Relaxed structures: Zn7S4Se3

One point defect at a time was put into Zn7S4Se3: S vacancy (site 1 of 4); S vacancy (site 4 of 4); S interstitial. The perfect cell has 28 atoms. Its lattice was held, and the atoms relaxed.

A neutral S vacancy (site 1 of 4) in Zn7S4Se3 (Cm), 28-atom cell, relaxed in HSE06:
27
Lattice="0 -7.8411 0 -8.5373 -1.9603 -0.0034 3.5911 3.9205 -8.898" pbc="T T T"
Zn -4.853 -1.948 -8.866
Se -0.441 -1.991 -7.897
Se -0.505 1.833 -7.853
Zn -1.845 -3.988 -7.593
Zn -1.95 -0.139 -7.199
S -5.777 -5.88 -6.731
S -5.635 -1.912 -6.637
Zn 1.511 -1.902 -6.381
Zn 1.472 1.929 -6.369
S -2.712 -3.867 -5.388
Zn -3.691 -1.653 -5.145
Zn -4.342 -5.424 -4.997
Zn -1.315 -0.199 -4.264
Se 0.368 -6.049 -4.188
Se 0.486 -1.967 -4.146
Zn -0.878 -3.985 -3.879
S -5.019 -5.878 -2.852
S -4.899 -1.928 -2.949
Zn -6.31 -7.917 -2.542
Zn -6.245 -3.844 -2.428
Se -1.808 -0.05 -1.719
Se -1.777 -3.936 -1.584
Zn -3.191 -5.912 -1.324
Zn -3.25 -1.985 -1.283
S -7.157 -7.852 -0.326
S -7.11 -3.917 -0.2
Zn -8.46 -1.974 -0.063

A neutral S vacancy (site 1 of 4) in Zn7S4Se3 (Cm), 28-atom cell, relaxed in PBEsol:
27
Lattice="0 -7.7446 0 -8.4314 -1.9361 -0.0057 3.5441 3.8723 -8.7878" pbc="T T T"
Zn -4.786 -1.92 -8.762
Se -0.435 -1.958 -7.789
Se -0.512 1.789 -7.749
Zn -1.817 -3.941 -7.499
Zn -1.955 -0.152 -7.031
S -5.708 -5.812 -6.664
S -5.551 -1.881 -6.554
Zn 1.51 -1.875 -6.297
Zn 1.454 1.907 -6.295
S -2.677 -3.807 -5.323
Zn -3.626 -1.61 -5.094
Zn -4.294 -5.35 -4.943
Zn -1.337 -0.204 -4.251
Se 0.348 -5.993 -4.139
Se 0.474 -1.932 -4.091
Zn -0.866 -3.938 -3.837
S -4.831 -1.898 -2.933
S -4.967 -5.809 -2.82
Zn -6.235 -7.823 -2.515
Zn -6.16 -3.79 -2.394
Se -1.787 -0.052 -1.716
Se -1.754 -3.887 -1.564
Zn -3.16 -5.84 -1.308
Zn -3.221 -1.963 -1.263
S -7.063 -7.754 -0.325
S -7.003 -3.869 -0.184
Zn -8.349 -1.955 -0.077

A neutral S vacancy (site 1 of 4) in Zn7S4Se3 (Cm), 28-atom cell, relaxed in r2SCAN:
27
Lattice="0 -7.7891 0 -8.4832 -1.9473 -0.0073 3.5643 3.8946 -8.8394" pbc="T T T"
Zn -4.822 -1.933 -8.815
Se -0.442 -1.975 -7.841
Se -0.512 1.808 -7.798
Zn -1.833 -3.965 -7.546
Zn -1.958 -0.15 -7.094
S -5.742 -5.843 -6.697
S -5.592 -1.895 -6.596
Zn 1.507 -1.887 -6.339
Zn 1.46 1.916 -6.331
S -2.696 -3.835 -5.355
Zn -3.642 -1.615 -5.127
Zn -4.327 -5.371 -4.969
Zn -1.33 -0.204 -4.26
Se 0.358 -6.016 -4.163
Se 0.479 -1.951 -4.118
Zn -0.875 -3.961 -3.856
S -4.863 -1.912 -2.944
S -4.992 -5.841 -2.839
Zn -6.272 -7.868 -2.532
Zn -6.203 -3.814 -2.413
Se -1.802 -0.053 -1.714
Se -1.766 -3.911 -1.573
Zn -3.177 -5.874 -1.316
Zn -3.239 -1.976 -1.272
S -7.109 -7.801 -0.329
S -7.055 -3.893 -0.194
Zn -8.403 -1.966 -0.075

A neutral S vacancy (site 4 of 4) in Zn7S4Se3 (Cm), 28-atom cell, relaxed in HSE06:
27
Lattice="0 -7.8411 0 -8.5373 -1.9603 -0.0034 3.5911 3.9205 -8.898" pbc="T T T"
Zn -4.834 -2.034 -8.896
Zn -4.989 1.807 -8.533
Se -0.505 -1.979 -7.976
Se -0.319 1.987 -7.843
Zn -1.893 -4.001 -7.557
Zn -1.85 0.045 -7.561
S -5.721 -1.868 -6.711
Zn 1.947 2.411 -6.508
Zn 1.17 -1.428 -6.358
S -2.875 -4.05 -5.412
S -2.759 -0.039 -5.373
Zn -4.295 -6.042 -5.274
Zn -4.043 -2.021 -5.045
Se 0.577 -5.86 -4.287
Se 0.443 -1.988 -4.151
Zn -1 -4.024 -3.954
Zn -0.92 0.059 -3.861
S -5.015 -5.94 -2.927
S -4.973 -1.989 -2.854
Zn -6.325 -7.896 -2.451
Zn -6.24 -3.95 -2.476
Se -1.773 -3.934 -1.624
Se -1.742 -0.008 -1.525
Zn -3.211 -5.899 -1.404
Zn -3.217 -1.959 -1.295
S -7.163 -3.954 -0.278
S -7.234 -7.977 -0.236

A neutral S vacancy (site 4 of 4) in Zn7S4Se3 (Cm), 28-atom cell, relaxed in PBEsol:
27
Lattice="0 -7.7446 0 -8.4314 -1.9361 -0.0057 3.5441 3.8723 -8.7878" pbc="T T T"
Zn -4.763 -2.008 -8.786
Zn -4.941 1.776 -8.372
Se -0.501 -1.961 -7.89
Se -0.293 1.971 -7.735
Zn -1.876 -3.953 -7.459
Zn -1.817 0.047 -7.456
S -5.648 -1.823 -6.631
Zn 1.947 2.405 -6.431
Zn 1.159 -1.403 -6.285
Zn -4.292 -5.978 -5.256
S -2.863 -4.014 -5.348
S -2.733 -0.032 -5.302
Zn -3.993 -1.996 -4.983
Se 0.583 -5.785 -4.252
Se 0.433 -1.977 -4.102
Zn -1.004 -3.987 -3.917
Zn -0.905 0.058 -3.824
S -4.96 -5.871 -2.906
S -4.915 -1.964 -2.819
Zn -6.252 -7.799 -2.412
Zn -6.164 -3.904 -2.441
Se -1.745 -3.884 -1.604
Se -1.702 -0.007 -1.5
Zn -3.173 -5.83 -1.407
Zn -3.177 -1.928 -1.284
S -7.069 -3.898 -0.266
S -7.151 -7.892 -0.226

A neutral S vacancy (site 4 of 4) in Zn7S4Se3 (Cm), 28-atom cell, relaxed in r2SCAN:
27
Lattice="0 -7.7891 0 -8.4832 -1.9473 -0.0073 3.5643 3.8946 -8.8394" pbc="T T T"
Zn -4.8 -2.022 -8.843
Zn -4.975 1.785 -8.438
Se -0.504 -1.968 -7.93
Se -0.309 1.979 -7.79
Zn -1.887 -3.975 -7.507
Zn -1.836 0.047 -7.509
S -5.685 -1.847 -6.672
Zn 1.955 2.414 -6.468
Zn 1.156 -1.403 -6.32
S -2.871 -4.033 -5.38
Zn -4.305 -6.013 -5.274
S -2.746 -0.036 -5.337
Zn -4.017 -2.009 -5.014
Se 0.579 -5.818 -4.265
Se 0.438 -1.98 -4.129
Zn -1.003 -4.003 -3.936
Zn -0.913 0.06 -3.841
S -4.987 -5.903 -2.916
S -4.943 -1.976 -2.837
Zn -6.202 -3.925 -2.46
Zn -6.289 -7.844 -2.431
Se -1.759 -3.908 -1.615
Se -1.721 -0.008 -1.512
Zn -3.191 -5.863 -1.407
Zn -3.195 -1.943 -1.291
S -7.115 -3.924 -0.274
S -7.192 -7.934 -0.231

A neutral S interstitial in Zn7S4Se3 (Cm), 28-atom cell, relaxed in HSE06:
29
Lattice="0 -7.8411 0 -8.5373 -1.9603 -0.0034 3.5911 3.9205 -8.898" pbc="T T T"
Se -0.46 -2.093 -8.09
Se -0.328 2.01 -8.148
Zn -1.677 -0.032 -7.969
Zn -1.905 -4.027 -7.624
S 2.726 -3.885 -6.83
S 2.673 -0.077 -6.819
Zn 1.384 -1.996 -6.538
Zn 1.526 1.96 -6.531
S -1.875 0.533 -5.758
S -2.812 -3.987 -5.443
Zn -4.292 -2.228 -5.118
Zn -4.363 -5.759 -5.028
S -3.544 -0.097 -4.766
Se 0.734 -5.733 -4.223
Se 0.561 -2.052 -4.24
Zn -0.953 -3.966 -3.99
Zn -0.497 0.065 -3.957
S -5.055 -2.035 -2.853
S -4.989 -5.77 -2.771
Zn -6.129 -7.798 -2.469
Zn -6.341 -3.929 -2.421
Se -1.656 0.006 -1.804
Se -1.733 -3.928 -1.693
Zn -3.12 -1.926 -1.55
Zn -3.099 -5.918 -1.439
S -7.159 -7.86 -0.36
S -7.23 -3.935 -0.286
Zn -8.469 -1.942 -0.071
Zn -8.455 -5.931 -0.041

A neutral S interstitial in Zn7S4Se3 (Cm), 28-atom cell, relaxed in PBEsol:
29
Lattice="0 -7.7446 0 -8.4314 -1.9361 -0.0057 3.5441 3.8723 -8.7878" pbc="T T T"
Se -0.326 1.977 -8.05
Se -0.456 -2.087 -7.982
Zn -1.66 -0.051 -7.869
Zn -1.893 -3.994 -7.52
S 2.701 -3.845 -6.75
S 2.636 -0.077 -6.741
Zn 1.377 -1.98 -6.454
Zn 1.509 1.934 -6.454
S -1.865 0.585 -5.705
S -2.789 -3.946 -5.374
Zn -4.243 -2.202 -5.068
Zn -4.312 -5.704 -4.963
S -3.491 -0.114 -4.644
Se 0.736 -5.643 -4.171
Se 0.546 -2.027 -4.19
Zn -0.956 -3.918 -3.948
Zn -0.487 0.08 -3.94
S -5.001 -2.006 -2.824
S -4.926 -5.685 -2.731
Zn -6.04 -7.693 -2.434
Zn -6.275 -3.875 -2.386
Se -1.628 0.006 -1.797
Se -1.712 -3.879 -1.669
Zn -3.084 -1.897 -1.546
Zn -3.059 -5.85 -1.417
S -7.067 -7.764 -0.359
S -7.145 -3.888 -0.278
Zn -8.362 -1.917 -0.082
Zn -8.346 -5.86 -0.046

A neutral S interstitial in Zn7S4Se3 (Cm), 28-atom cell, relaxed in r2SCAN:
29
Lattice="0 -7.7891 0 -8.4832 -1.9473 -0.0073 3.5643 3.8946 -8.8394" pbc="T T T"
Se -0.322 2.001 -8.103
Se -0.461 -2.08 -8.036
Zn -1.666 -0.029 -7.923
Zn -1.898 -4.003 -7.573
S 2.711 -3.857 -6.787
S 2.649 -0.08 -6.774
Zn 1.372 -1.987 -6.494
Zn 1.519 1.948 -6.493
S -1.866 0.534 -5.731
S -2.797 -3.961 -5.407
Zn -4.275 -2.222 -5.085
Zn -4.339 -5.72 -4.993
S -3.536 -0.106 -4.739
Se 0.738 -5.69 -4.196
Se 0.552 -2.037 -4.211
Zn -0.949 -3.942 -3.969
Zn -0.493 0.073 -3.942
S -5.032 -2.029 -2.831
S -4.958 -5.726 -2.748
Zn -6.084 -7.745 -2.452
Zn -6.312 -3.906 -2.399
Se -1.642 0.008 -1.799
Se -1.719 -3.902 -1.682
Zn -3.099 -1.911 -1.554
Zn -3.078 -5.879 -1.429
S -7.112 -7.808 -0.36
S -7.188 -3.91 -0.277
Zn -8.414 -1.927 -0.077
Zn -8.402 -5.894 -0.041
